Relaxed structures: CdSiN2

In CdSiN2, every Cd atom was replaced by Ca or Hg. Each began in the structure of CdSiN2, and the atoms and the lattice relaxed within its symmetry.

CdSiN2 (I-42d), relaxed in LDA (SIESTA):
{"group": "I-42d", "cell": {"a": 4.743, "c": 8.19}, "sites": [["Cd", "4a", 0, 0, 0], ["N", "8d", 0.162, 0.75, 0.625], ["Si", "4b", 0, 0, 0.5]]}

HgSiN2 (I-42d), relaxed in r2SCAN (VASP) (doubtful: two programs disagree under PBEsol):
{"group": "I-42d", "cell": {"a": 4.854, "c": 8.301}, "sites": [["Hg", "4a", 0, 0, 0], ["N", "8d", 0.1455, 0.75, 0.625], ["Si", "4b", 0, 0, 0.5]]}

HgSiN2 (I-42d), relaxed in PBEsol (VASP) (doubtful: two programs disagree under PBEsol):
{"group": "I-42d", "cell": {"a": 4.821, "c": 8.359}, "sites": [["Hg", "4a", 0, 0, 0], ["N", "8d", 0.15, 0.75, 0.625], ["Si", "4b", 0, 0, 0.5]]}

HgSiN2 (I-42d), relaxed in LDA (SIESTA):
{"group": "I-42d", "cell": {"a": 4.777, "c": 8.247}, "sites": [["Hg", "4a", 0, 0, 0], ["N", "8d", 0.1529, 0.75, 0.625], ["Si", "4b", 0, 0, 0.5]]}

HgSiN2 (I-42d), held on the lattice of CdSiN2, relaxed in r2SCAN (VASP):
{"group": "I-42d", "cell": {"a": 4.812, "c": 8.164}, "sites": [["Hg", "4a", 0, 0, 0], ["N", "8d", 0.1474, 0.75, 0.625], ["Si", "4b", 0, 0, 0.5]]}

HgSiN2 (I-42d), held on the lattice of CdSiN2, relaxed in PBEsol (VASP):
{"group": "I-42d", "cell": {"a": 4.779, "c": 8.243}, "sites": [["Hg", "4a", 0, 0, 0], ["N", "8d", 0.1516, 0.75, 0.625], ["Si", "4b", 0, 0, 0.5]]}

HgSiN2 (I-42d), held on the lattice of CdSiN2, relaxed in LDA (SIESTA):
{"group": "I-42d", "cell": {"a": 4.743, "c": 8.19}, "sites": [["Hg", "4a", 0, 0, 0], ["N", "8d", 0.1538, 0.75, 0.625], ["Si", "4b", 0, 0, 0.5]]}
